Monoclinic PdSe5 from first principles

This crystal was built from PdTe5 (P2/m) by replacing Te by Se.

We optimised the atoms and lattice with plane-wave r2SCAN in our DFT code, keeping the symmetry. For comparison we relaxed it with the hybrid HSE06 (our DFT code), PBEsol (our DFT code) and the hybrid HISS+SOC (our DFT code).

Computing times, on virtual CPUs of a shared AMD EPYC server
Method | k-points | One run
r2SCAN (our DFT code) | 7×9×5 | 84 s on 1 CPU
r2SCAN (VASP) | 7×9×5 | not given
PBEsol (our DFT code) | 7×9×5 | 42 s on 1 CPU
SCAN (VASP) | 7×9×5 | not given
v2-sregTM (VASP) | 7×9×5 | not given
HSE06 (our DFT code) | 6×7×4 | 67 s on 4 CPUs
HISS+SOC (our DFT code) | 6×7×4 | 2.5 min on 16 CPUs
One run is the wall time to compute the 6-atom cell from scratch, at fixed geometry with those k-points, plus any analysis of its bands, orbitals and charges, which differs between methods.

A machine-learned potential finds that this structure, once disturbed, distorts and gains at least 20 meV per atom. HSE06 tends to make a metal's bands too wide and its moments too large, so a GGA is often nearer to measurement. HISS+SOC tends to make a metal's bands too wide and its moments too large, so a GGA is often nearer to measurement. HISS is a doubly range-separated hybrid on PBE, with exact exchange only at middle range. The density of states is a broadened average over interpolated bands, and can be 20% or more from the value at the Fermi level itself.

The crystal is monoclinic, P2/m (No. 10), with a = 4.789 Å, b = 3.761 Å, c = 7.483 Å, β = 90.9°. Its sites are Pd 1a (0, 0, 0); Se 1f (0, 1/2, 1/2), 2m (0.239, 0, 0.305), 2n (0.684, 1/2, 0.110).

At 0 K, r2SCAN finds it unstable, with imaginary vibration at the zone centre (down to 60i cm⁻¹), though PBEsol finds no imaginary vibration at the zone centre.

Formation energy (eV/atom): r2SCAN gives −0.095, HSE06 gives −0.059, PBEsol gives −0.157
Volume per atom (Å³): r2SCAN gives 22.46, HSE06 gives 22.09, PBEsol gives 20.90, HISS+SOC gives 22.01
Bulk modulus (GPa): PBEsol gives 54
Density of states within 0.4 eV of E_F (states/eV per atom): r2SCAN gives 0.35, HSE06 gives 0.22, PBEsol gives 0.34
Shear modulus (GPa): PBEsol gives 25
Debye temperature from elasticity (K): PBEsol gives 234

It has no band gap in r2SCAN, and the states at the Fermi level are mainly Se p. It has none in HSE06 either.